Computed properties of Ni6ZnGe (P-6m2)

This crystal was modelled from Ni6ZnSn (P-6m2) by replacing Sn by Ge.

VASP relaxed the cell in r2SCAN, with PBE PAW potentials (Ni, Zn, Ge_d), a 500 eV cutoff, Gaussian smearing of 0.1 eV. A copy was also relaxed with PBEsol (VASP) and the machine-learned potential MACE-MPA-0.

Computing times, on virtual CPUs of a shared Intel Xeon server
Method | k-points | One run
r2SCAN (VASP) | 9×9×10 | not given
PBEsol (VASP) | 9×9×10 | not given
v2-sregTM (VASP) | 9×9×10 | not given
MACE-MPA-0 | n/a | under 1 s on 1 CPU
PBEsol+DMFT (w2dynamics) | 12×12×12 | 14 min on 8 CPUs
One run is the wall time to compute the 8-atom cell from scratch, at fixed geometry with those k-points, plus any analysis of its bands, orbitals and charges, which differs between methods. DMFT's k-points and times are for primitive cells, which can have fewer atoms, and one run covers its bands and all the iterations of its loop.

r2SCAN tends to overstate a metal's moments. The density of states is a broadened average over interpolated bands, and can be 20% or more from the value at the Fermi level itself. The spins were started parallel, and another order may lie lower.

The crystal is hexagonal (P-6m2). Its primitive cell in POSCAR format:
Ni6ZnGe
1.0
5.016 0 0
-2.508 4.3439 0
0 0 4.0549
Ni Zn Ge
6 1 1
Direct
0.502 0.498 0
0.996 0.498 0
0.502 0.004 0
0.8312 0.1688 0.5
0.3376 0.1688 0.5
0.8312 0.6624 0.5
0 0 0
0.3333 0.6667 0.5

At 0 K, MACE-MPA-0 finds no imaginary vibration in a supercell of 64 atoms.

Property | r2SCAN | PBEsol | MACE-MPA-0
Formation energy (eV/atom) | −0.174 | −0.229 | −0.189
Spin moment per atom (μB) | 0.22 | 0.13 | n/a
Volume per atom (Å³) | 11.04 | 10.94 | 11.40
Bulk modulus (GPa) | n/a | n/a | 170
Density of states at E_F (states/eV per atom) | 0.87 | 1.08 | n/a

It has no band gap in r2SCAN, and the states at the Fermi level are mainly Ni d. Dynamical mean-field theory (PBEsol+DMFT in w2dynamics; U = 8.5 eV and J = 0.93 eV on Ni d) describes the paramagnet at 600 K. Such results depend on U and J. The paramagnet is a Fermi liquid. It has a mass enhancement of 1.7 and no large unscreened d moment.